Relaxed structures: Ti3Ru

In Ti3Ru, one Ti atom in 24 (next to 4 Ru and 4 Ti) was replaced by Ta or W. All runs used one cell of 32 atoms, in which the atoms and the lattice relaxed.

Ti3Ru (Fm-3m), spin-polarized, relaxed in r2SCAN+rVV10:
{"group": "Fm-3m", "cell": {"a": 6.296}, "sites": [["Ru", "4b", 0, 0, 0.5], ["Ti", "4a", 0, 0, 0], ["Ti", "8c", 0.25, 0.25, 0.25]]}

Ta substituting for Ti (next to 4 Ru and 4 Ti) in Ti3Ru (Fm-3m), 1 in 24, spin-polarized, relaxed in r2SCAN:
{"group": "F-43m", "cell": {"a": 12.644}, "sites": [["Ru", "16e", 0.1238, 0.1238, 0.8762], ["Ru", "16e", 0.1247, 0.1247, 0.3753], ["Ta", "4a", 0, 0, 0], ["Ti", "4b", 0, 0, 0.5], ["Ti", "4c", 0.25, 0.25, 0.25], ["Ti", "4d", 0.25, 0.25, 0.75], ["Ti", "16e", 0.1254, 0.1254, 0.6254], ["Ti", "16e", 0.1264, 0.1264, 0.1264], ["Ti", "24f", 0, 0, 0.2508], ["Ti", "24g", 0.0006, 0.25, 0.75]]}

Ta substituting for Ti (next to 4 Ru and 4 Ti) in Ti3Ru (Fm-3m), 1 in 24, spin-polarized, relaxed in PBEsol (doubtful):
{"group": "F-43m", "cell": {"a": 12.454}, "sites": [["Ru", "16e", 0.1248, 0.1248, 0.3752], ["Ru", "16e", 0.1249, 0.1249, 0.8751], ["Ta", "4a", 0, 0, 0], ["Ti", "4b", 0, 0, 0.5], ["Ti", "4c", 0.25, 0.25, 0.25], ["Ti", "4d", 0.25, 0.25, 0.75], ["Ti", "16e", 0.1254, 0.1254, 0.6254], ["Ti", "16e", 0.126, 0.126, 0.126], ["Ti", "24f", 0, 0, 0.2515], ["Ti", "24g", 0.0001, 0.25, 0.75]]}

Ta substituting for Ti (next to 4 Ru and 4 Ti) in Ti3Ru (Fm-3m), 1 in 24, spin-polarized, relaxed in r2SCAN+rVV10:
{"group": "F-43m", "cell": {"a": 12.606}, "sites": [["Ru", "16e", 0.1239, 0.1239, 0.8761], ["Ru", "16e", 0.1248, 0.1248, 0.3752], ["Ta", "4a", 0, 0, 0], ["Ti", "4b", 0, 0, 0.5], ["Ti", "4c", 0.25, 0.25, 0.25], ["Ti", "4d", 0.25, 0.25, 0.75], ["Ti", "16e", 0.1253, 0.1253, 0.6253], ["Ti", "16e", 0.1264, 0.1264, 0.1264], ["Ti", "24f", 0, 0, 0.2508], ["Ti", "24g", 0.0006, 0.25, 0.75]]}

W substituting for Ti (next to 4 Ru and 4 Ti) in Ti3Ru (Fm-3m), 1 in 24, spin-polarized, relaxed in r2SCAN:
{"group": "F-43m", "cell": {"a": 12.614}, "sites": [["Ru", "16e", 0.1232, 0.1232, 0.8768], ["Ru", "16e", 0.1251, 0.1251, 0.3749], ["Ti", "4b", 0, 0, 0.5], ["Ti", "4c", 0.25, 0.25, 0.25], ["Ti", "4d", 0.25, 0.25, 0.75], ["Ti", "16e", 0.1247, 0.1247, 0.1247], ["Ti", "16e", 0.1253, 0.1253, 0.6253], ["Ti", "24f", 0, 0, 0.2504], ["Ti", "24g", 0.0007, 0.25, 0.75], ["W", "4a", 0, 0, 0]]}

W substituting for Ti (next to 4 Ru and 4 Ti) in Ti3Ru (Fm-3m), 1 in 24, spin-polarized, relaxed in PBEsol (doubtful: the cells may be in different spin or electronic states, so their differences needn't come from the stated change):
{"group": "F-43m", "cell": {"a": 12.428}, "sites": [["Ru", "16e", 0.1247, 0.1247, 0.8753], ["Ru", "16e", 0.125, 0.125, 0.375], ["Ti", "4b", 0, 0, 0.5], ["Ti", "4c", 0.25, 0.25, 0.25], ["Ti", "4d", 0.25, 0.25, 0.75], ["Ti", "16e", 0.1229, 0.1229, 0.1229], ["Ti", "16e", 0.1267, 0.1267, 0.6267], ["Ti", "24f", 0, 0, 0.2522], ["Ti", "24g", 0.0009, 0.25, 0.25], ["W", "4a", 0, 0, 0]]}

W substituting for Ti (next to 4 Ru and 4 Ti) in Ti3Ru (Fm-3m), 1 in 24, spin-polarized, relaxed in r2SCAN+rVV10:
{"group": "F-43m", "cell": {"a": 12.577}, "sites": [["Ru", "16e", 0.1234, 0.1234, 0.8766], ["Ru", "16e", 0.1252, 0.1252, 0.3748], ["Ti", "4b", 0, 0, 0.5], ["Ti", "4c", 0.25, 0.25, 0.25], ["Ti", "4d", 0.25, 0.25, 0.75], ["Ti", "16e", 0.1246, 0.1246, 0.1246], ["Ti", "16e", 0.1255, 0.1255, 0.6255], ["Ti", "24f", 0, 0, 0.2507], ["Ti", "24g", 0.0006, 0.25, 0.75], ["W", "4a", 0, 0, 0]]}
